Relaxed structures: Rb3LuF6

Films of Rb3LuF6 with (010) faces were cut to different thicknesses. Each has the bulk's composition, and bare surfaces. Indices refer to the conventional cell of the ordered crystal (C2/m). The in-plane lattice was held at the bulk's, and all atoms relaxed.

The (010) surface of Rb3LuF6 (C2/m), 6.6 Å film, relaxed in HSE06:
20
Lattice="9.4653 0.0122 0 -0.2794 6.727 0 0 0 19.2681" pbc="T T F"
F 9.136 1.694 7.091
F 0.05 5.046 7.091
Rb 4.593 3.37 7.586
Rb 1.966 0.105 8.228
Rb 7.22 6.634 8.228
F 1.985 2.943 8.336
Lu -0.14 3.363 8.326
F 7.201 3.796 8.336
F 5.055 1.393 9.286
F 4.131 5.346 9.286
F 9.003 1.989 9.982
F 0.183 4.75 9.982
Lu 4.733 0.006 10.942
F 2.608 0.426 10.932
F 6.578 6.313 10.932
Rb 2.627 3.265 11.04
Rb 6.559 3.474 11.04
Rb 0 0 11.682
F 4.922 1.688 12.177
F 4.264 5.051 12.177

The (010) surface of Rb3LuF6 (C2/m), 6.6 Å film, relaxed in PBEsol:
20
Lattice="9.3434 0 0 -0.2844 6.646 0 0 0 19.2681" pbc="T T F"
F 9.029 1.643 7.108
F 0.03 5.003 7.108
Rb 4.53 3.323 7.588
Rb 1.933 0.102 8.269
F 1.972 2.911 8.339
Lu -0.142 3.323 8.329
F 7.087 3.735 8.339
Rb 7.126 6.544 8.269
F 4.989 1.378 9.286
F 4.07 5.268 9.286
F 8.884 1.945 9.982
F 0.175 4.701 9.982
Lu 4.672 0 10.939
F 2.557 0.412 10.929
F 6.502 6.234 10.929
Rb 2.596 3.221 10.999
Rb 6.463 3.425 10.999
Rb 0 0 11.681
F 4.844 1.68 12.16
F 4.215 4.966 12.16

The (010) surface of Rb3LuF6 (C2/m), 6.6 Å film, relaxed in r2SCAN:
20
Lattice="9.3596 -0.0261 0 -0.3034 6.7015 0 0 0 19.2681" pbc="T T F"
F 9.05 1.638 7.09
F 0.006 5.038 7.09
Rb 4.528 3.338 7.545
Rb 1.925 0.117 8.272
F 1.968 2.971 8.326
Lu -0.152 3.351 8.314
F 7.088 3.704 8.326
Rb 7.131 6.558 8.272
F 4.935 1.387 9.304
F 4.121 5.288 9.304
F 8.953 1.925 9.965
F 0.103 4.751 9.965
F 2.56 0.367 10.942
F 6.496 6.309 10.942
Lu 4.68 -0.013 10.954
Rb 2.603 3.221 10.996
Rb 6.453 3.455 10.996
Rb 0 0 11.723
F 4.838 1.674 12.178
F 4.218 5.002 12.178

The (010) surface of Rb3LuF6 (C2/m), 9.9 Å film, relaxed in HSE06:
30
Lattice="9.4653 0.0122 0 -0.2794 6.727 0 0 0 22.5525" pbc="T T F"
F 9.047 1.683 6.708
F 0.139 5.056 6.708
Lu -0.14 3.363 7.901
Rb 1.912 0.097 8.066
F 1.959 2.876 8.097
Rb 4.593 3.37 8.121
F 7.227 3.863 8.097
Rb 7.274 6.642 8.066
F 9.029 1.939 9.522
F 0.157 4.8 9.522
F 5.381 1.367 9.739
F 3.805 5.372 9.739
Rb 0 0 11.276
Lu 4.733 0.006 11.276
F 2.749 0.834 11.276
Rb 7.225 3.229 11.276
Rb 1.961 3.51 11.276
F 6.437 5.905 11.276
F 5.381 1.367 12.813
F 3.805 5.372 12.813
F 9.029 1.939 13.031
F 0.157 4.8 13.031
Rb 4.593 3.37 14.432
Rb 1.912 0.097 14.486
F 1.959 2.876 14.456
F 7.227 3.863 14.456
Rb 7.274 6.642 14.486
Lu -0.14 3.363 14.651
F 9.047 1.683 15.845
F 0.139 5.056 15.845

The (010) surface of Rb3LuF6 (C2/m), 9.9 Å film, relaxed in PBEsol:
30
Lattice="9.3434 0 0 -0.2844 6.646 0 0 0 22.5525" pbc="T T F"
F 8.934 1.628 6.756
F 0.125 5.018 6.756
Lu -0.142 3.323 7.928
Rb 1.878 0.099 8.147
Rb 7.181 6.547 8.147
F 1.94 2.844 8.152
Rb 4.53 3.323 8.156
F 7.119 3.802 8.152
F 8.918 1.901 9.553
F 0.141 4.745 9.553
F 5.328 1.348 9.748
F 3.731 5.298 9.748
Rb 0 0 11.276
Lu 4.672 0 11.276
F 2.697 0.825 11.276
Rb 7.142 3.179 11.276
Rb 1.917 3.467 11.276
F 6.362 5.821 11.276
F 5.328 1.348 12.805
F 3.731 5.298 12.805
F 8.918 1.901 13
F 0.141 4.745 13
Rb 1.878 0.099 14.405
F 1.94 2.844 14.401
Rb 4.53 3.323 14.397
F 7.119 3.802 14.401
Rb 7.181 6.547 14.405
Lu -0.142 3.323 14.625
F 8.934 1.628 15.796
F 0.125 5.018 15.796

The (010) surface of Rb3LuF6 (C2/m), 9.9 Å film, relaxed in r2SCAN:
30
Lattice="9.3596 -0.0261 0 -0.3034 6.7015 0 0 0 22.5525" pbc="T T F"
F 8.954 1.619 6.771
F 0.102 5.056 6.771
Lu -0.152 3.351 7.94
Rb 4.528 3.338 8.119
Rb 1.888 0.107 8.185
F 1.931 2.884 8.186
F 7.125 3.792 8.186
Rb 7.168 6.569 8.185
F 8.94 1.901 9.566
F 0.116 4.775 9.566
F 5.316 1.343 9.743
F 3.74 5.332 9.743
Rb 0 0 11.276
Lu 4.68 -0.013 11.276
F 2.693 0.791 11.276
Rb 7.14 3.206 11.276
Rb 1.916 3.469 11.276
F 6.363 5.884 11.276
F 5.316 1.343 12.81
F 3.74 5.332 12.81
F 8.94 1.901 12.987
F 0.116 4.775 12.987
Rb 1.888 0.107 14.368
F 1.931 2.884 14.367
Rb 4.528 3.338 14.433
F 7.125 3.792 14.367
Rb 7.168 6.569 14.368
Lu -0.152 3.351 14.612
F 8.954 1.619 15.782
F 0.102 5.056 15.782

The (010) surface of Rb3LuF6 (C2/m), 13.1 Å film, relaxed in HSE06:
40
Lattice="9.4653 0.0122 0 -0.2794 6.727 0 0 0 25.8369" pbc="T T F"
F 9.077 1.685 6.838
F 0.109 5.055 6.838
Rb 4.593 3.37 7.839
Lu -0.14 3.363 8.03
Rb 1.872 0.136 8.218
F 1.967 2.949 8.212
F 7.218 3.791 8.212
Rb 7.314 6.603 8.218
F 5.344 1.368 9.481
F 3.842 5.371 9.481
F 9.123 1.928 9.679
F 0.063 4.811 9.679
Lu 4.733 0.006 11.025
F 2.729 0.793 11.033
F 6.456 5.946 11.033
Rb 7.131 3.222 11.119
Rb 2.054 3.517 11.119
Rb 0 0 11.598
F 5.341 1.421 12.512
F 3.845 5.318 12.512
F 8.717 1.961 13.325
F 0.469 4.778 13.325
Rb 4.593 3.37 14.239
Rb 6.927 0.16 14.718
Rb 2.259 6.58 14.718
F 1.864 2.576 14.803
Lu -0.14 3.363 14.812
F 7.322 4.163 14.803
F 4.935 1.454 16.157
F 4.25 5.286 16.157
F 8.714 2.013 16.356
F 0.472 4.726 16.356
F 2.626 0.421 17.625
Rb 2.721 3.233 17.619
Rb 6.465 3.506 17.619
F 6.56 6.318 17.625
Lu 4.733 0.006 17.807
Rb 0 0 17.998
F 4.981 1.697 18.998
F 4.205 5.042 18.998

The (010) surface of Rb3LuF6 (C2/m), 13.1 Å film, relaxed in PBEsol:
40
Lattice="9.3434 0 0 -0.2844 6.646 0 0 0 25.8369" pbc="T T F"
F 8.965 1.634 6.903
F 0.094 5.012 6.903
Rb 4.53 3.323 7.881
Lu -0.142 3.323 8.078
Rb 1.834 0.141 8.309
F 1.951 2.92 8.282
F 7.108 3.726 8.282
Rb 7.225 6.505 8.309
F 5.288 1.354 9.508
F 3.771 5.292 9.508
F 9.019 1.883 9.729
F 0.04 4.763 9.729
Lu 4.672 0 11.044
F 2.68 0.79 11.049
F 6.379 5.856 11.049
Rb 7.043 3.166 11.13
Rb 2.016 3.48 11.13
Rb 0 0 11.63
F 5.292 1.398 12.524
F 3.767 5.248 12.524
F 8.581 1.925 13.313
F 0.478 4.721 13.313
Rb 4.53 3.323 14.207
Rb 6.83 0.157 14.707
Rb 2.229 6.489 14.707
F 1.849 2.533 14.788
Lu -0.142 3.323 14.793
F 7.21 4.113 14.788
F 4.854 1.44 16.108
F 4.205 5.206 16.108
F 8.585 1.969 16.329
F 0.474 4.677 16.329
Rb 2.695 3.182 17.528
Rb 6.364 3.464 17.528
F 2.579 0.403 17.555
F 6.48 6.243 17.555
Lu 4.672 0 17.759
Rb 0 0 17.956
F 4.908 1.689 18.934
F 4.151 4.957 18.934

The (010) surface of Rb3LuF6 (C2/m), 13.1 Å film, relaxed in r2SCAN:
40
Lattice="9.3596 -0.0261 0 -0.3034 6.7015 0 0 0 25.8369" pbc="T T F"
F 8.994 1.628 6.91
F 0.062 5.047 6.91
Rb 4.528 3.338 7.859
Lu -0.152 3.351 8.091
Rb 1.839 0.147 8.316
F 1.944 2.96 8.302
F 7.112 3.716 8.302
Rb 7.217 6.528 8.316
F 5.284 1.348 9.51
F 3.772 5.327 9.51
F 9.036 1.88 9.738
F 0.02 4.796 9.738
Lu 4.68 -0.013 11.044
F 2.682 0.77 11.066
F 6.374 5.905 11.066
Rb 7.052 3.191 11.162
Rb 2.004 3.485 11.162
Rb 0 0 11.636
F 5.291 1.385 12.533
F 3.765 5.291 12.533
F 8.597 1.927 13.304
F 0.459 4.749 13.304
Rb 4.528 3.338 14.201
Rb 6.835 0.121 14.675
Rb 2.221 6.554 14.675
F 1.846 2.568 14.771
Lu -0.152 3.351 14.793
F 7.21 4.108 14.771
F 4.851 1.432 16.099
F 4.205 5.243 16.099
F 8.604 1.963 16.327
F 0.452 4.712 16.327
F 2.584 0.378 17.535
Rb 2.689 3.191 17.521
Rb 6.367 3.485 17.521
F 6.472 6.297 17.535
Lu 4.68 -0.013 17.746
Rb 0 0 17.978
F 4.894 1.683 18.927
F 4.162 4.992 18.927
